Relaxed structures: Mg3ZnO4

In Mg3ZnO4, every Mg atom was replaced by Ca, Cu or Cd. Each began in the structure of Mg3ZnO4, and the atoms and the lattice relaxed within its symmetry.

Cd3ZnO4 (Imm2), relaxed in PBE (VASP):
{"group": "Imm2", "cell": {"a": 3.817, "b": 9.518, "c": 6.619}, "sites": [["Cd", "2a", 0, 0, 0.665], ["Cd", "4d", 0, 0.248, 0.3342], ["O", "2a", 0, 0, 0.3176], ["O", "2b", 0, 0.5, 0.3495], ["O", "4d", 0, 0.2658, 0.6673], ["Zn", "2b", 0, 0.5, 0.6648]]}
